Relaxed structures: FeSi

A uniaxial stress strained FeSi along [110]. Positive strain is tensile. The atoms and the rest of the lattice relaxed, so that the only stress is the imposed one.

FeSi (P213), relaxed in HSE06 (VASP):
{"group": "P2_13", "cell": {"a": 4.383}, "sites": [["Fe", "4a", 0.1138, 0.1138, 0.1138], ["Si", "4a", 0.0912, 0.5912, 0.9088]]}

FeSi (P213), -1.5% uniaxial strain along [110], relaxed in HSE06 (VASP):
{"group": "P2_1", "cell": {"a": 4.355, "b": 4.4, "c": 4.355, "beta": 91.01}, "sites": [["Fe", "2a", 0.1127, 0.6133, 0.3634], ["Fe", "2a", 0.3868, 0.3857, 0.8639], ["Si", "2a", 0.0915, 0.0914, 0.1585], ["Si", "2a", 0.409, 0.9097, 0.6578]]}

FeSi (P213), -1.5% uniaxial strain along [110], relaxed in PBEsol (GPAW):
{"group": "P2_1", "cell": {"a": 4.395, "b": 4.443, "c": 4.396, "beta": 91.02}, "sites": [["Fe", "2a", 0.1115, 0.6122, 0.3625], ["Fe", "2a", 0.3876, 0.3868, 0.8625], ["Si", "2a", 0.0918, 0.0912, 0.159], ["Si", "2a", 0.4089, 0.9099, 0.658]]}

FeSi (P213), -1.5% uniaxial strain along [110], relaxed in r2SCAN (VASP):
{"group": "P2_1", "cell": {"a": 4.377, "b": 4.423, "c": 4.378, "beta": 91.01}, "sites": [["Fe", "2a", 0.1118, 0.6125, 0.3627], ["Fe", "2a", 0.3875, 0.3865, 0.863], ["Si", "2a", 0.0918, 0.0913, 0.1588], ["Si", "2a", 0.4088, 0.9097, 0.6578]]}

FeSi (P213), +1.5% uniaxial strain along [110], relaxed in HSE06 (VASP):
{"group": "P2_1", "cell": {"a": 4.41, "b": 4.366, "c": 4.411, "beta": 90.98}, "sites": [["Fe", "2a", 0.1149, 0.8858, 0.6358], ["Fe", "2a", 0.3856, 0.1133, 0.1364], ["Si", "2a", 0.0909, 0.4089, 0.8407], ["Si", "2a", 0.4088, 0.592, 0.3403]]}

FeSi (P213), +1.5% uniaxial strain along [110], relaxed in PBEsol (GPAW):
{"group": "P2_1", "cell": {"a": 4.45, "b": 4.403, "c": 4.451, "beta": 91.0}, "sites": [["Fe", "2a", 0.114, 0.8868, 0.6369], ["Fe", "2a", 0.3869, 0.1123, 0.1371], ["Si", "2a", 0.0903, 0.409, 0.841], ["Si", "2a", 0.4091, 0.592, 0.3402]]}

FeSi (P213), +1.5% uniaxial strain along [110], relaxed in r2SCAN (VASP):
{"group": "P2_1", "cell": {"a": 4.432, "b": 4.387, "c": 4.433, "beta": 90.99}, "sites": [["Fe", "2a", 0.1143, 0.8865, 0.6365], ["Fe", "2a", 0.3865, 0.1126, 0.1371], ["Si", "2a", 0.0906, 0.4089, 0.841], ["Si", "2a", 0.4089, 0.592, 0.3402]]}

FeSi (P213), +3% uniaxial strain along [110], relaxed in HSE06 (VASP):
{"group": "P2_1", "cell": {"a": 4.438, "b": 4.35, "c": 4.441, "beta": 91.93}, "sites": [["Fe", "2a", 0.116, 0.8855, 0.6353], ["Fe", "2a", 0.385, 0.1128, 0.1367], ["Si", "2a", 0.0906, 0.409, 0.8401], ["Si", "2a", 0.4087, 0.5927, 0.3395]]}

FeSi (P213), +3% uniaxial strain along [110], relaxed in PBEsol (GPAW):
{"group": "P2_1", "cell": {"a": 4.478, "b": 4.385, "c": 4.48, "beta": 91.97}, "sites": [["Fe", "2a", 0.1153, 0.8864, 0.6364], ["Fe", "2a", 0.3866, 0.1117, 0.1371], ["Si", "2a", 0.0897, 0.4091, 0.8409], ["Si", "2a", 0.4093, 0.5928, 0.3395]]}

FeSi (P213), +3% uniaxial strain along [110], relaxed in r2SCAN (VASP):
{"group": "P2_1", "cell": {"a": 4.461, "b": 4.371, "c": 4.462, "beta": 91.95}, "sites": [["Fe", "2a", 0.1155, 0.8861, 0.636], ["Fe", "2a", 0.3859, 0.1121, 0.1372], ["Si", "2a", 0.09, 0.4089, 0.8407], ["Si", "2a", 0.409, 0.5929, 0.3393]]}

FeSi (P213), +3% uniaxial strain along [110], other dimensions held, relaxed in HSE06 (VASP):
{"group": "P2_1", "cell": {"a": 4.449, "b": 4.382, "c": 4.449, "beta": 91.69}, "sites": [["Fe", "2a", 0.1361, 0.8865, 0.3848], ["Fe", "2a", 0.3651, 0.615, 0.8839], ["Si", "2a", 0.1599, 0.0907, 0.9095], ["Si", "2a", 0.3396, 0.4078, 0.409]]}

FeSi (P213), +3% uniaxial strain along [110], other dimensions held, relaxed in PBEsol (GPAW):
{"group": "P2_1", "cell": {"a": 4.489, "b": 4.423, "c": 4.489, "beta": 91.69}, "sites": [["Fe", "2a", 0.1364, 0.8872, 0.3861], ["Fe", "2a", 0.3642, 0.6144, 0.8844], ["Si", "2a", 0.1594, 0.0906, 0.9104], ["Si", "2a", 0.3394, 0.4078, 0.4095]]}

FeSi (P213), +3% uniaxial strain along [110], other dimensions held, relaxed in r2SCAN (VASP):
{"group": "P2_1", "cell": {"a": 4.471, "b": 4.405, "c": 4.471, "beta": 91.69}, "sites": [["Fe", "2a", 0.1365, 0.887, 0.3855], ["Fe", "2a", 0.3645, 0.6146, 0.8843], ["Si", "2a", 0.1595, 0.0907, 0.9101], ["Si", "2a", 0.3393, 0.4077, 0.4093]]}
